Relaxed structures: PrAu2Al2

Films of PrAu2Al2 with (100) faces were cut to different thicknesses. Each has the bulk's composition, and bare surfaces. The in-plane lattice was held at the bulk's, and all atoms relaxed.

PrAu2Al2 (P4/nmm), spin-polarized, relaxed in PBEsol (VASP):
{"group": "P4/nmm", "origin": 2, "cell": {"a": 4.37, "c": 10.378}, "sites": [["Al", "2b", 0.25, 0.75, 0.5], ["Al", "2c", 0.25, 0.25, 0.8693], ["Au", "2a", 0.25, 0.75, 0], ["Au", "2c", 0.25, 0.25, 0.6304], ["Pr", "2c", 0.25, 0.25, 0.2488]]}

The (100) surface of PrAu2Al2 (P4/nmm), 4.4 Å film, spin-polarized, relaxed in PBEsol (VASP):
10
Lattice="4.3672 0 0 0 10.3667 0 0 0 15.1789" pbc="T T F"
Al 2.184 1.135 6.138
Au 0 10.322 6.454
Al 0 4.936 6.669
Pr 2.184 8.145 6.746
Au 2.184 3.577 6.775
Pr 0 2.222 8.433
Au 0 6.79 8.404
Al 2.184 5.43 8.51
Au 2.184 0.045 8.724
Al 0 9.231 9.04
